Relaxed structures: SnGe3Si10

Biaxial strain was applied to SnGe3Si10 in the (0001) plane. Positive strain is tensile. Indices refer to the conventional cell of the ordered crystal (R3m). The atoms and the rest of the lattice relaxed, so that the only stress is the imposed one.

SnGe3Si10 (R3m), -2% biaxial strain in the (0001) plane, relaxed in r2SCAN (VASP):
{"group": "R3m", "cell": {"a": 3.848, "c": 68.324}, "sites": [["Ge", "3a", 0, 0, 0.2175], ["Ge", "3a", 0, 0, 0.6439], ["Ge", "3a", 0, 0, 0.8169], ["Si", "3a", 0, 0, 0.0696], ["Si", "3a", 0, 0, 0.1041], ["Si", "3a", 0, 0, 0.2527], ["Si", "3a", 0, 0, 0.3571], ["Si", "3a", 0, 0, 0.3916], ["Si", "3a", 0, 0, 0.5387], ["Si", "3a", 0, 0, 0.679], ["Si", "3a", 0, 0, 0.7822], ["Si", "3a", 0, 0, 0.9307], ["Si", "3a", 0, 0, 0.9651], ["Sn", "3a", 0, 0, 0.5009]]}

SnGe3Si10 (R3m), -2% biaxial strain in the (0001) plane, relaxed in PBEsol (VASP):
{"group": "R3m", "cell": {"a": 3.84, "c": 68.457}, "sites": [["Ge", "3a", 0, 0, 0.1834], ["Ge", "3a", 0, 0, 0.356], ["Ge", "3a", 0, 0, 0.7823], ["Si", "3a", 0, 0, 0.0349], ["Si", "3a", 0, 0, 0.0691], ["Si", "3a", 0, 0, 0.2181], ["Si", "3a", 0, 0, 0.321], ["Si", "3a", 0, 0, 0.4612], ["Si", "3a", 0, 0, 0.6086], ["Si", "3a", 0, 0, 0.643], ["Si", "3a", 0, 0, 0.7472], ["Si", "3a", 0, 0, 0.8961], ["Si", "3a", 0, 0, 0.9305], ["Sn", "3a", 0, 0, 0.4987]]}

SnGe3Si10 (R3m), -1% biaxial strain in the (0001) plane, relaxed in r2SCAN (VASP):
{"group": "R3m", "cell": {"a": 3.887, "c": 67.983}, "sites": [["Ge", "3a", 0, 0, 0.2173], ["Ge", "3a", 0, 0, 0.6438], ["Ge", "3a", 0, 0, 0.8171], ["Si", "3a", 0, 0, 0.0696], ["Si", "3a", 0, 0, 0.1043], ["Si", "3a", 0, 0, 0.2527], ["Si", "3a", 0, 0, 0.357], ["Si", "3a", 0, 0, 0.3917], ["Si", "3a", 0, 0, 0.5386], ["Si", "3a", 0, 0, 0.6792], ["Si", "3a", 0, 0, 0.7822], ["Si", "3a", 0, 0, 0.9306], ["Si", "3a", 0, 0, 0.9652], ["Sn", "3a", 0, 0, 0.5007]]}

SnGe3Si10 (R3m), -1% biaxial strain in the (0001) plane, relaxed in PBEsol (VASP):
{"group": "R3m", "cell": {"a": 3.879, "c": 68.027}, "sites": [["Ge", "3a", 0, 0, 0.1831], ["Ge", "3a", 0, 0, 0.3561], ["Ge", "3a", 0, 0, 0.7825], ["Si", "3a", 0, 0, 0.0348], ["Si", "3a", 0, 0, 0.0693], ["Si", "3a", 0, 0, 0.2181], ["Si", "3a", 0, 0, 0.3208], ["Si", "3a", 0, 0, 0.4612], ["Si", "3a", 0, 0, 0.6084], ["Si", "3a", 0, 0, 0.643], ["Si", "3a", 0, 0, 0.7471], ["Si", "3a", 0, 0, 0.8959], ["Si", "3a", 0, 0, 0.9306], ["Sn", "3a", 0, 0, 0.499]]}

SnGe3Si10 (R3m), +1% biaxial strain in the (0001) plane, relaxed in r2SCAN (VASP):
{"group": "R3m", "cell": {"a": 3.966, "c": 67.43}, "sites": [["Ge", "3a", 0, 0, 0.1825], ["Ge", "3a", 0, 0, 0.3564], ["Ge", "3a", 0, 0, 0.783], ["Si", "3a", 0, 0, 0.0347], ["Si", "3a", 0, 0, 0.0696], ["Si", "3a", 0, 0, 0.2179], ["Si", "3a", 0, 0, 0.3207], ["Si", "3a", 0, 0, 0.4613], ["Si", "3a", 0, 0, 0.6081], ["Si", "3a", 0, 0, 0.6431], ["Si", "3a", 0, 0, 0.7472], ["Si", "3a", 0, 0, 0.8954], ["Si", "3a", 0, 0, 0.9304], ["Sn", "3a", 0, 0, 0.4997]]}

SnGe3Si10 (R3m), +1% biaxial strain in the (0001) plane, relaxed in PBEsol (VASP):
{"group": "R3m", "cell": {"a": 3.957, "c": 67.333}, "sites": [["Ge", "3a", 0, 0, 0.2171], ["Ge", "3a", 0, 0, 0.6437], ["Ge", "3a", 0, 0, 0.8173], ["Si", "3a", 0, 0, 0.0694], ["Si", "3a", 0, 0, 0.1044], ["Si", "3a", 0, 0, 0.2529], ["Si", "3a", 0, 0, 0.3569], ["Si", "3a", 0, 0, 0.3919], ["Si", "3a", 0, 0, 0.5388], ["Si", "3a", 0, 0, 0.6794], ["Si", "3a", 0, 0, 0.7819], ["Si", "3a", 0, 0, 0.9305], ["Si", "3a", 0, 0, 0.9654], ["Sn", "3a", 0, 0, 0.5005]]}

SnGe3Si10 (R3m), +2% biaxial strain in the (0001) plane, relaxed in r2SCAN (VASP):
{"group": "R3m", "cell": {"a": 4.005, "c": 67.187}, "sites": [["Ge", "3a", 0, 0, 0.1824], ["Ge", "3a", 0, 0, 0.3564], ["Ge", "3a", 0, 0, 0.7831], ["Si", "3a", 0, 0, 0.0347], ["Si", "3a", 0, 0, 0.0697], ["Si", "3a", 0, 0, 0.2179], ["Si", "3a", 0, 0, 0.3206], ["Si", "3a", 0, 0, 0.4613], ["Si", "3a", 0, 0, 0.608], ["Si", "3a", 0, 0, 0.6431], ["Si", "3a", 0, 0, 0.7472], ["Si", "3a", 0, 0, 0.8953], ["Si", "3a", 0, 0, 0.9305], ["Sn", "3a", 0, 0, 0.4999]]}

SnGe3Si10 (R3m), +2% biaxial strain in the (0001) plane, relaxed in PBEsol (VASP):
{"group": "R3m", "cell": {"a": 3.997, "c": 67.055}, "sites": [["Ge", "3a", 0, 0, 0.1825], ["Ge", "3a", 0, 0, 0.3564], ["Ge", "3a", 0, 0, 0.783], ["Si", "3a", 0, 0, 0.0346], ["Si", "3a", 0, 0, 0.0696], ["Si", "3a", 0, 0, 0.2181], ["Si", "3a", 0, 0, 0.3205], ["Si", "3a", 0, 0, 0.4612], ["Si", "3a", 0, 0, 0.608], ["Si", "3a", 0, 0, 0.6432], ["Si", "3a", 0, 0, 0.747], ["Si", "3a", 0, 0, 0.8955], ["Si", "3a", 0, 0, 0.9306], ["Sn", "3a", 0, 0, 0.4997]]}

SnGe3Si10 (R3m), +2% biaxial strain in the (0001) plane, other dimensions held, relaxed in r2SCAN (VASP):
{"group": "R3m", "cell": {"a": 4.005, "c": 67.689}, "sites": [["Ge", "3a", 0, 0, 0.1824], ["Ge", "3a", 0, 0, 0.3564], ["Ge", "3a", 0, 0, 0.7831], ["Si", "3a", 0, 0, 0.0347], ["Si", "3a", 0, 0, 0.0696], ["Si", "3a", 0, 0, 0.2178], ["Si", "3a", 0, 0, 0.3206], ["Si", "3a", 0, 0, 0.4614], ["Si", "3a", 0, 0, 0.6081], ["Si", "3a", 0, 0, 0.6431], ["Si", "3a", 0, 0, 0.7472], ["Si", "3a", 0, 0, 0.8954], ["Si", "3a", 0, 0, 0.9304], ["Sn", "3a", 0, 0, 0.4999]]}

SnGe3Si10 (R3m), +2% biaxial strain in the (0001) plane, other dimensions held, relaxed in PBEsol (VASP):
{"group": "R3m", "cell": {"a": 3.997, "c": 67.65}, "sites": [["Ge", "3a", 0, 0, 0.1826], ["Ge", "3a", 0, 0, 0.3564], ["Ge", "3a", 0, 0, 0.7829], ["Si", "3a", 0, 0, 0.0346], ["Si", "3a", 0, 0, 0.0696], ["Si", "3a", 0, 0, 0.218], ["Si", "3a", 0, 0, 0.3206], ["Si", "3a", 0, 0, 0.4613], ["Si", "3a", 0, 0, 0.6081], ["Si", "3a", 0, 0, 0.6431], ["Si", "3a", 0, 0, 0.7471], ["Si", "3a", 0, 0, 0.8955], ["Si", "3a", 0, 0, 0.9306], ["Sn", "3a", 0, 0, 0.4997]]}
